Relaxed structures: PbSe2

In PbSe2, every Se atom was replaced by S or Te. Each began in the structure of PbSe2, and the atoms and the lattice relaxed within its symmetry.

PbTe2 (Pnnm), relaxed in HSE06:
{"group": "Pnnm", "cell": {"a": 6.171, "b": 7.923, "c": 4.84}, "sites": [["Pb", "2a", 0, 0, 0], ["Te", "4g", 0.1703, 0.3891, 0]]}

PbS2 (Pnnm), held on the lattice of PbSe2, relaxed in HSE06:
{"group": "Pnnm", "cell": {"a": 5.711, "b": 7.37, "c": 4.596}, "sites": [["Pb", "2a", 0, 0, 0], ["S", "4g", 0.1447, 0.4132, 0]]}

PbS2 (Pnnm), held on the lattice of PbSe2, relaxed in PBEsol:
{"group": "Pnnm", "cell": {"a": 5.667, "b": 7.332, "c": 4.462}, "sites": [["Pb", "2a", 0, 0, 0], ["S", "4g", 0.1443, 0.4106, 0]]}

PbS2 (Pnnm), held on the lattice of PbSe2, relaxed in r2SCAN:
{"group": "Pnnm", "cell": {"a": 5.715, "b": 7.399, "c": 4.541}, "sites": [["Pb", "2a", 0, 0, 0], ["S", "4g", 0.1436, 0.4116, 0]]}
